Mg4GaIn5 (P4/mmm)

Mg4GaIn5 was modelled from Mg4GaSn5 (P4/mmm) by replacing Sn by In.

The geometry is from r2SCAN (VASP, 450 eV cutoff) under symmetry constraints. Values from the machine-learned potential SevenNet-0 follow a separate relaxation.

Computing times, on virtual CPUs of a shared AMD EPYC server
Method | k-points | One run
r2SCAN (VASP) | 9×9×2 | 3.8 min on 2 CPUs
mBEEF (VASP) | 9×9×2 | 6.8 min on 2 CPUs
SevenNet-0 | n/a | under 1 s on 1 CPU
One run is the wall time to compute the 10-atom cell from scratch, at fixed geometry with those k-points, plus any analysis of its bands, orbitals and charges, which differs between methods.

The density of states is a broadened average over interpolated bands, and can be 20% or more from the value at the Fermi level itself.

The crystal is tetragonal (P4/mmm). Its primitive cell in fractional coordinates:
a, b, c = 3.222, 3.222, 21.686 Å; α, β, γ = 90°, 90°, 90°
Mg 0 0 0.1968
Mg 0 0 0.8032
Mg 0 0 0.3985
Mg 0 0 0.6015
Ga 0 0 0
In 0.5 0.5 0.5
In 0.5 0.5 0.0961
In 0.5 0.5 0.9039
In 0.5 0.5 0.2974
In 0.5 0.5 0.7026

Property | Method and value
Formation energy (eV/atom) | r2SCAN gives −0.091, SevenNet-0 gives −0.055
Volume per atom (Å³) | r2SCAN gives 22.51, SevenNet-0 gives 23.73
Bulk modulus (GPa) | SevenNet-0 gives 39
Density of states at E_F (states/eV per atom) | r2SCAN gives 0.35

It has no band gap in r2SCAN.

At 0 K, SevenNet-0 finds it unstable, with imaginary vibration in a supercell of 40 atoms (down to 26i cm⁻¹).